Relaxed structures: Si2N2O

Films of Si2N2O with (010) faces were cut to different thicknesses. Each has the bulk's composition, and bare surfaces. The in-plane lattice was held at the bulk's, and all atoms relaxed.

The (010) surface of Si2N2O (Cmc21), 5.5 Å film, relaxed in PBEsol (Quantum ESPRESSO):
20
Lattice="8.9256 0 0 0 4.8671 0 0 0 17.1531" pbc="T T F"
O 0 1.527 6.536
N 1.94 4.32 6.461
N 6.986 4.32 6.461
Si 1.488 0.944 6.877
Si 7.438 0.944 6.877
O 4.463 3.714 7.511
Si 2.846 3.604 7.679
Si 6.08 3.604 7.679
N 2.402 1.932 7.902
N 6.524 1.932 7.902
N 2.402 4.366 9.251
N 6.524 4.366 9.251
Si 2.846 1.17 9.474
Si 6.08 1.17 9.474
O 4.463 1.281 9.642
Si 1.488 3.377 10.277
Si 7.438 3.377 10.277
O 0 3.961 10.618
N 1.94 1.886 10.693
N 6.986 1.886 10.693

The (010) surface of Si2N2O (Cmc21), 8.3 Å film, relaxed in PBEsol (Quantum ESPRESSO):
30
Lattice="8.9256 0 0 0 4.8671 0 0 0 19.9136" pbc="T T F"
O 0 1.533 6.512
N 1.916 4.301 6.475
N 7.009 4.301 6.475
Si 1.473 0.928 6.874
Si 7.453 0.928 6.874
O 4.463 3.668 7.418
Si 2.849 3.591 7.679
Si 6.076 3.591 7.679
N 2.394 1.914 7.902
N 6.531 1.914 7.902
N 2.526 4.326 9.263
N 6.399 4.326 9.263
Si 2.875 1.142 9.41
Si 6.051 1.142 9.41
O 4.463 1.437 9.668
O 0 3.87 10.245
Si 1.588 3.576 10.504
Si 7.337 3.576 10.504
N 1.937 1.892 10.651
N 6.989 1.892 10.651
N 2.069 4.348 12.011
N 6.857 4.348 12.011
Si 1.613 1.158 12.234
Si 7.312 1.158 12.234
O 0 1.235 12.496
Si 2.99 3.362 13.04
Si 5.935 3.362 13.04
N 2.546 1.867 13.439
N 6.379 1.867 13.439
O 4.463 3.966 13.401

The (010) surface of Si2N2O (Cmc21), 11.0 Å film, relaxed in PBEsol (Quantum ESPRESSO):
40
Lattice="8.9256 0 0 0 4.8671 0 0 0 22.6741" pbc="T T F"
O 0 1.527 6.501
N 1.916 4.294 6.476
N 7.009 4.294 6.476
Si 1.47 0.922 6.872
Si 7.456 0.922 6.872
O 4.463 3.652 7.406
Si 2.851 3.584 7.68
Si 6.075 3.584 7.68
N 2.385 1.909 7.905
N 6.541 1.909 7.905
N 2.54 4.317 9.265
N 6.386 4.317 9.265
Si 2.882 1.133 9.403
Si 6.044 1.133 9.403
O 4.463 1.441 9.648
O 0 3.824 10.16
Si 1.586 3.571 10.497
Si 7.339 3.571 10.497
N 1.954 1.888 10.653
N 6.972 1.888 10.653
N 1.954 4.321 12.021
N 6.972 4.321 12.021
Si 1.586 1.138 12.177
Si 7.339 1.138 12.177
O 0 1.391 12.514
O 4.463 3.875 13.026
Si 2.882 3.566 13.271
Si 6.044 3.566 13.271
N 2.54 1.884 13.409
N 6.386 1.884 13.409
N 2.385 4.343 14.769
N 6.541 4.343 14.769
Si 2.851 1.15 14.995
Si 6.075 1.15 14.995
O 4.463 1.218 15.268
Si 1.47 3.355 15.802
Si 7.456 3.355 15.802
N 1.916 1.861 16.198
N 7.009 1.861 16.198
O 0 3.96 16.173
